Relaxed structures: Ge7Si

One point defect at a time was put into Ge7Si: Si vacancy; Ge vacancy (site 3 of 7); F interstitial. The perfect cell has 32 atoms. Its lattice was held, and the atoms relaxed.

A neutral Si vacancy in Ge7Si (P3m1), 32-atom cell, relaxed in PBEsol (GPAW):
{"group": "P3m1", "cell": {"a": 7.977, "c": 13.079}, "sites": [["Ge", "1a", 0, 0, 0.7052], ["Ge", "1b", "1/3", "2/3", 0.152], ["Ge", "1b", "1/3", "2/3", 0.3486], ["Ge", "1c", "2/3", "1/3", 0.0911], ["Ge", "1c", "2/3", "1/3", 0.405], ["Ge", "1c", "2/3", "1/3", 0.5927], ["Ge", "1c", "2/3", "1/3", 0.9026], ["Ge", "3d", 0.0003, 0.5002, 0.6568], ["Ge", "3d", 0.1585, 0.317, 0.6036], ["Ge", "3d", 0.1609, 0.3218, 0.8923], ["Ge", "3d", 0.1645, 0.3291, 0.4127], ["Ge", "3d", 0.1655, 0.3309, 0.0831], ["Ge", "3d", 0.3307, 0.1654, 0.1528], ["Ge", "3d", 0.3311, 0.1655, 0.343], ["Si", "3d", 0.5007, 0.0015, 0.8418]]}

A neutral Ge vacancy (site 3 of 7) in Ge7Si (P3m1), 32-atom cell, spin-polarized, relaxed in PBEsol (GPAW):
{"group": "P3m1", "cell": {"a": 7.977, "c": 13.079}, "sites": [["Ge", "1a", 0, 0, 0.4141], ["Ge", "1a", 0, 0, 0.6013], ["Ge", "1a", 0, 0, 0.9318], ["Ge", "1b", "1/3", "2/3", 0.6659], ["Ge", "1c", "2/3", "1/3", 0.1554], ["Ge", "1c", "2/3", "1/3", 0.3456], ["Ge", "3d", 0.0002, 0.5001, 0.4105], ["Ge", "3d", 0.0071, 0.5035, 0.1009], ["Ge", "3d", 0.1473, 0.2946, 0.1502], ["Ge", "3d", 0.1652, 0.3304, 0.3428], ["Ge", "3d", 0.331, 0.1655, 0.6691], ["Ge", "3d", 0.5004, 0.0007, 0.9123], ["Ge", "3d", 0.5004, 0.0008, 0.6005], ["Si", "1b", "1/3", "2/3", 0.852], ["Si", "3d", 0.3282, 0.1641, 0.8573]]}

A neutral F interstitial in Ge7Si (P3m1), 32-atom cell, relaxed in PBEsol (GPAW):
{"group": "P3m1", "cell": {"a": 7.977, "c": 13.079}, "sites": [["F", "1b", "1/3", "2/3", 0.2498], ["Ge", "1a", 0, 0, 0.0904], ["Ge", "1a", 0, 0, 0.4083], ["Ge", "1a", 0, 0, 0.5943], ["Ge", "1a", 0, 0, 0.9038], ["Ge", "1b", "1/3", "2/3", 0.6591], ["Ge", "1c", "2/3", "1/3", 0.1547], ["Ge", "1c", "2/3", "1/3", 0.3442], ["Ge", "3d", 0.0007, 0.5004, 0.4071], ["Ge", "3d", 0.0008, 0.5004, 0.0918], ["Ge", "3d", 0.1669, 0.3337, 0.1558], ["Ge", "3d", 0.1669, 0.3339, 0.3431], ["Ge", "3d", 0.3332, 0.1666, 0.6598], ["Ge", "3d", 0.5004, 0.0007, 0.9043], ["Ge", "3d", 0.5005, 0.001, 0.594], ["Si", "1b", "1/3", "2/3", 0.8445], ["Si", "3d", 0.3332, 0.1666, 0.8441]]}
